Relaxed structures: Al8P3As5

A uniaxial stress strained Al8P3As5 along [001]. Positive strain is tensile. Indices refer to the conventional cell of the ordered crystal (Pm). On the cubic axes of the simpler crystal in which P and As aren't told apart, [001] is of the type <332>. The atoms and the rest of the lattice relaxed, so that the only stress is the imposed one.

Al8P3As5 (Pm), relaxed in LDA (CP2K):
{"group": "Pm", "cell": {"a": 6.802, "b": 3.928, "c": 13.029, "beta": 100.04}, "sites": [["Al", "1a", 0.2525, 0, 0.7563], ["Al", "1a", 0.5005, 0, 0.5017], ["Al", "1a", 0.7418, 0, 0.245], ["Al", "1a", 0.9988, 0, 0.9954], ["Al", "1b", 0.2554, 0.5, 0.2463], ["Al", "1b", 0.4995, 0.5, 0.9996], ["Al", "1b", 0.7516, 0.5, 0.756], ["Al", "1b", 0.9999, 0.5, 0.5], ["As", "1a", 0.0611, 0, 0.1844], ["As", "1a", 0.5637, 0, 0.6908], ["As", "1a", 0.8104, 0, 0.435], ["As", "1b", 0.0634, 0.5, 0.6903], ["As", "1b", 0.3132, 0.5, 0.436], ["P", "1a", 0.3145, 0, 0.94], ["P", "1b", 0.5618, 0.5, 0.1841], ["P", "1b", 0.8119, 0.5, 0.9392]]}

Al8P3As5 (Pm), -1.2% uniaxial strain along [001], relaxed in PBEsol (VASP):
{"group": "Pm", "cell": {"a": 6.88, "b": 3.967, "c": 12.979, "beta": 99.76}, "sites": [["Al", "1a", 0.2524, 0, 0.7562], ["Al", "1a", 0.5002, 0, 0.5012], ["Al", "1a", 0.7408, 0, 0.2442], ["Al", "1a", 0.9983, 0, 0.9945], ["Al", "1b", 0.2552, 0.5, 0.2454], ["Al", "1b", 0.4991, 0.5, 0.9989], ["Al", "1b", 0.7516, 0.5, 0.7559], ["Al", "1b", 0.9996, 0.5, 0.4995], ["As", "1a", 0.0611, 0, 0.1847], ["As", "1a", 0.5643, 0, 0.6915], ["As", "1a", 0.8107, 0, 0.4353], ["As", "1b", 0.064, 0.5, 0.691], ["As", "1b", 0.3135, 0.5, 0.4363], ["P", "1a", 0.3149, 0, 0.9408], ["P", "1b", 0.562, 0.5, 0.1844], ["P", "1b", 0.8123, 0.5, 0.9401]]}

Al8P3As5 (Pm), -1.2% uniaxial strain along [001], relaxed in LDA (CP2K):
{"group": "Pm", "cell": {"a": 6.822, "b": 3.934, "c": 12.872, "beta": 99.76}, "sites": [["Al", "1a", 0.2523, 0, 0.7558], ["Al", "1a", 0.5001, 0, 0.5012], ["Al", "1a", 0.7413, 0, 0.2445], ["Al", "1a", 0.9984, 0, 0.9949], ["Al", "1b", 0.255, 0.5, 0.2457], ["Al", "1b", 0.4992, 0.5, 0.999], ["Al", "1b", 0.7515, 0.5, 0.7555], ["Al", "1b", 0.9995, 0.5, 0.4995], ["As", "1a", 0.0613, 0, 0.185], ["As", "1a", 0.5642, 0, 0.6914], ["As", "1a", 0.8107, 0, 0.4355], ["As", "1b", 0.0639, 0.5, 0.6908], ["As", "1b", 0.3135, 0.5, 0.4365], ["P", "1a", 0.3147, 0, 0.9405], ["P", "1b", 0.5619, 0.5, 0.1845], ["P", "1b", 0.8123, 0.5, 0.9398]]}

Al8P3As5 (Pm), -2.4% uniaxial strain along [001], relaxed in PBEsol (VASP):
{"group": "Pm", "cell": {"a": 6.903, "b": 3.974, "c": 12.822, "beta": 99.5}, "sites": [["Al", "1a", 0.2523, 0, 0.7556], ["Al", "1a", 0.4998, 0, 0.5007], ["Al", "1a", 0.7402, 0, 0.2436], ["Al", "1a", 0.998, 0, 0.994], ["Al", "1b", 0.2547, 0.5, 0.2448], ["Al", "1b", 0.4987, 0.5, 0.9983], ["Al", "1b", 0.7515, 0.5, 0.7554], ["Al", "1b", 0.9991, 0.5, 0.4989], ["As", "1a", 0.0613, 0, 0.1854], ["As", "1a", 0.5649, 0, 0.6922], ["As", "1a", 0.811, 0, 0.4358], ["As", "1b", 0.0646, 0.5, 0.6915], ["As", "1b", 0.3138, 0.5, 0.4369], ["P", "1a", 0.3152, 0, 0.9414], ["P", "1b", 0.5622, 0.5, 0.1849], ["P", "1b", 0.8127, 0.5, 0.9407]]}

Al8P3As5 (Pm), -2.4% uniaxial strain along [001], relaxed in LDA (CP2K):
{"group": "Pm", "cell": {"a": 6.844, "b": 3.94, "c": 12.716, "beta": 99.51}, "sites": [["Al", "1a", 0.2521, 0, 0.7552], ["Al", "1a", 0.4997, 0, 0.5007], ["Al", "1a", 0.7408, 0, 0.2439], ["Al", "1a", 0.9981, 0, 0.9944], ["Al", "1b", 0.2546, 0.5, 0.2451], ["Al", "1b", 0.4989, 0.5, 0.9984], ["Al", "1b", 0.7514, 0.5, 0.755], ["Al", "1b", 0.9991, 0.5, 0.4988], ["As", "1a", 0.0615, 0, 0.1857], ["As", "1a", 0.5648, 0, 0.692], ["As", "1a", 0.811, 0, 0.436], ["As", "1b", 0.0645, 0.5, 0.6912], ["As", "1b", 0.3138, 0.5, 0.4371], ["P", "1a", 0.3149, 0, 0.9411], ["P", "1b", 0.5621, 0.5, 0.185], ["P", "1b", 0.8127, 0.5, 0.9404]]}

Al8P3As5 (Pm), -3.6% uniaxial strain along [001], relaxed in PBEsol (VASP):
{"group": "Pm", "cell": {"a": 6.927, "b": 3.98, "c": 12.664, "beta": 99.27}, "sites": [["Al", "1a", 0.2521, 0, 0.755], ["Al", "1a", 0.4993, 0, 0.5001], ["Al", "1a", 0.7397, 0, 0.2429], ["Al", "1a", 0.9977, 0, 0.9933], ["Al", "1b", 0.2542, 0.5, 0.2441], ["Al", "1b", 0.4984, 0.5, 0.9976], ["Al", "1b", 0.7515, 0.5, 0.7548], ["Al", "1b", 0.9987, 0.5, 0.4981], ["As", "1a", 0.0614, 0, 0.1862], ["As", "1a", 0.5655, 0, 0.6929], ["As", "1a", 0.8112, 0, 0.4364], ["As", "1b", 0.0652, 0.5, 0.692], ["As", "1b", 0.3141, 0.5, 0.4375], ["P", "1a", 0.3154, 0, 0.9421], ["P", "1b", 0.5624, 0.5, 0.1854], ["P", "1b", 0.8131, 0.5, 0.9415]]}

Al8P3As5 (Pm), -3.6% uniaxial strain along [001], relaxed in LDA (CP2K):
{"group": "Pm", "cell": {"a": 6.866, "b": 3.946, "c": 12.56, "beta": 99.28}, "sites": [["Al", "1a", 0.2519, 0, 0.7546], ["Al", "1a", 0.4993, 0, 0.5001], ["Al", "1a", 0.7402, 0, 0.2433], ["Al", "1a", 0.9978, 0, 0.9939], ["Al", "1b", 0.2542, 0.5, 0.2445], ["Al", "1b", 0.4986, 0.5, 0.9977], ["Al", "1b", 0.7513, 0.5, 0.7544], ["Al", "1b", 0.9987, 0.5, 0.4981], ["As", "1a", 0.0617, 0, 0.1864], ["As", "1a", 0.5653, 0, 0.6927], ["As", "1a", 0.8112, 0, 0.4366], ["As", "1b", 0.065, 0.5, 0.6918], ["As", "1b", 0.3141, 0.5, 0.4377], ["P", "1a", 0.3152, 0, 0.9417], ["P", "1b", 0.5623, 0.5, 0.1855], ["P", "1b", 0.8131, 0.5, 0.9411]]}

Al8P3As5 (Pm), -3.6% uniaxial strain along [001], other dimensions held, relaxed in PBEsol (VASP):
{"group": "Pm", "cell": {"a": 6.851, "b": 3.961, "c": 12.664, "beta": 99.68}, "sites": [["Al", "1a", 0.252, 0, 0.7553], ["Al", "1a", 0.4994, 0, 0.5004], ["Al", "1a", 0.7397, 0, 0.2431], ["Al", "1a", 0.9977, 0, 0.9935], ["Al", "1b", 0.2544, 0.5, 0.2443], ["Al", "1b", 0.4985, 0.5, 0.9978], ["Al", "1b", 0.7514, 0.5, 0.7551], ["Al", "1b", 0.9987, 0.5, 0.4984], ["As", "1a", 0.0614, 0, 0.1859], ["As", "1a", 0.5653, 0, 0.6926], ["As", "1a", 0.8112, 0, 0.4361], ["As", "1b", 0.065, 0.5, 0.6918], ["As", "1b", 0.314, 0.5, 0.4372], ["P", "1a", 0.3156, 0, 0.942], ["P", "1b", 0.5626, 0.5, 0.1852], ["P", "1b", 0.8131, 0.5, 0.9413]]}

Al8P3As5 (Pm), -3.6% uniaxial strain along [001], other dimensions held, relaxed in LDA (CP2K):
{"group": "Pm", "cell": {"a": 6.794, "b": 3.928, "c": 12.56, "beta": 99.68}, "sites": [["Al", "1a", 0.2518, 0, 0.7549], ["Al", "1a", 0.4994, 0, 0.5004], ["Al", "1a", 0.7403, 0, 0.2435], ["Al", "1a", 0.9978, 0, 0.994], ["Al", "1b", 0.2543, 0.5, 0.2447], ["Al", "1b", 0.4986, 0.5, 0.9979], ["Al", "1b", 0.7512, 0.5, 0.7547], ["Al", "1b", 0.9988, 0.5, 0.4984], ["As", "1a", 0.0617, 0, 0.1861], ["As", "1a", 0.5652, 0, 0.6924], ["As", "1a", 0.8112, 0, 0.4363], ["As", "1b", 0.0648, 0.5, 0.6915], ["As", "1b", 0.3141, 0.5, 0.4374], ["P", "1a", 0.3153, 0, 0.9416], ["P", "1b", 0.5625, 0.5, 0.1853], ["P", "1b", 0.8131, 0.5, 0.941]]}
